Relaxed structures: CuNi2I6

In a sheet of CuNi2I6, every Ni atom was replaced by Fe, Co or Zn. Each began in the structure of CuNi2I6, and the atoms and the in-plane lattice relaxed within its symmetry.

A sheet of CuNi2I6, spin-polarized, relaxed in PBE:
9
Lattice="10.7667 0.0859 0 -0.7235 3.7953 0 0 0 16.1204" pbc="T T F"
I 7.499 3.396 6.346
I 4.532 0.864 6.599
I 0.848 2.128 6.633
Ni 6.909 1.317 7.951
Cu 0 0 8.06
Ni 3.135 2.564 8.169
I 9.196 1.753 9.488
I 5.511 3.017 9.521
I 2.544 0.485 9.775

A sheet of CuCo2I6, spin-polarized, relaxed in PBE:
9
Lattice="10.4054 -0.0048 0 -0.7315 3.8373 0 0 0 16.3151" pbc="T T F"
I 7.277 3.376 6.539
I 0.941 2.168 6.729
I 4.475 0.853 6.764
Co 6.656 1.269 8.083
Cu 0 0 8.158
Co 3.018 2.564 8.232
I 8.733 1.665 9.587
I 5.199 2.979 9.551
I 2.397 0.457 9.776

A sheet of CuZn2I6, spin-polarized, unstable to distortion according to a learned potential, relaxed in PBE:
9
Lattice="12.5133 0.3904 0 -0.734 3.8501 0 0 0 16.3734" pbc="T T F"
I 8.478 3.611 6.203
I 0.478 2.086 6.642
I 5.016 0.956 6.708
Zn 7.535 1.436 7.465
Cu 0 0 8.187
Zn 4.244 2.804 8.909
I 11.301 2.154 9.731
I 6.763 3.284 9.665
I 3.301 0.629 10.17

A sheet of CuZn2I6, held on the lattice of CuNi2I6, spin-polarized, relaxed in PBE:
9
Lattice="10.7731 0.0872 0 -0.7235 3.7951 0 0 0 16.1204" pbc="T T F"
I 7.542 3.404 6.116
I 4.356 0.83 6.487
I 0.652 2.091 6.572
Zn 6.815 1.299 7.665
Cu 0 0 8.06
Zn 3.234 2.583 8.455
I 9.397 1.791 9.548
I 5.694 3.052 9.633
I 2.507 0.478 10.004
